Relaxed structures: InSb3Te6

The amount of P in a sheet of InSb3Te6 was varied, by putting it in place of one Te atom (site 5 of 6) in cells of 20 and 10 atoms. In each cell the atoms and the in-plane lattice relaxed.

P substituting for Te (site 5 of 6) in a sheet of InSb3Te6, 8.33% P, relaxed in PBEsol (GPAW):
20
Lattice="7.2338 4.1582 0 -7.2338 4.1582 0 0 0 20.3485" pbc="T T F"
Te -1.223 2.079 6.529
Te 2.462 4.148 6.547
Te -4.772 4.169 6.547
Te -1.152 6.237 6.608
In 1.214 2.079 8.089
In 1.296 6.237 8.145
Sb -2.435 4.127 8.264
Sb 4.798 4.189 8.264
Te 3.536 2.079 10.137
Te 0.07 4.14 10.114
Te -7.164 4.176 10.114
Te 3.503 6.237 10.115
Sb -1.212 6.237 12.077
Sb -1.059 2.079 12.159
Sb 2.302 4.027 12.238
Sb -4.932 4.289 12.238
P 1.13 2.079 13.575
Te 4.877 4.122 13.826
Te -2.357 4.195 13.826
Te 1.118 6.237 13.865

P substituting for Te (site 5 of 6) in a sheet of InSb3Te6, 16.7% P, relaxed in PBEsol (GPAW):
10
Lattice="7.1178 0 0 0 4.0845 0 0 0 20.3485" pbc="T T F"
Te 2.498 0 6.444
Te 6.024 2.042 6.54
In 1.316 2.042 8.064
Sb 4.752 0 8.258
Te 0.058 0 10.15
Te 3.42 2.042 10.097
Sb 6.011 2.042 12.175
Sb 2.172 0 12.363
P 1.023 2.042 13.638
Te 4.756 0 13.909
